Relaxed structures: W6IrCo

In W6IrCo, one Ir atom in 4 was replaced by In or Au. All runs used one cell of 32 atoms, in which the atoms and the lattice relaxed.

W6IrCo (Pm-3), spin-polarized, relaxed in PBEsol:
{"group": "Pm-3", "cell": {"a": 4.923}, "sites": [["Co", "1a", 0, 0, 0], ["Ir", "1b", 0.5, 0.5, 0.5], ["W", "6f", 0, 0.5, 0.2481]]}

In substituting for Ir in W6IrCo (Pm-3), 1 in 4, spin-polarized, relaxed in PBEsol:
{"group": "Im-3", "cell": {"a": 9.871}, "sites": [["Co", "8c", 0.25, 0.25, 0.25], ["In", "2a", 0, 0, 0], ["Ir", "6b", 0, 0, 0.5], ["W", "24g", 0, 0.1273, 0.2525], ["W", "24g", 0, 0.3745, 0.2499]]}

Au substituting for Ir in W6IrCo (Pm-3), 1 in 4, spin-polarized, relaxed in PBEsol:
{"group": "Im-3", "cell": {"a": 9.858}, "sites": [["Au", "2a", 0, 0, 0], ["Co", "8c", 0.25, 0.25, 0.25], ["Ir", "6b", 0, 0, 0.5], ["W", "24g", 0, 0.1269, 0.2516], ["W", "24g", 0, 0.3743, 0.2501]]}
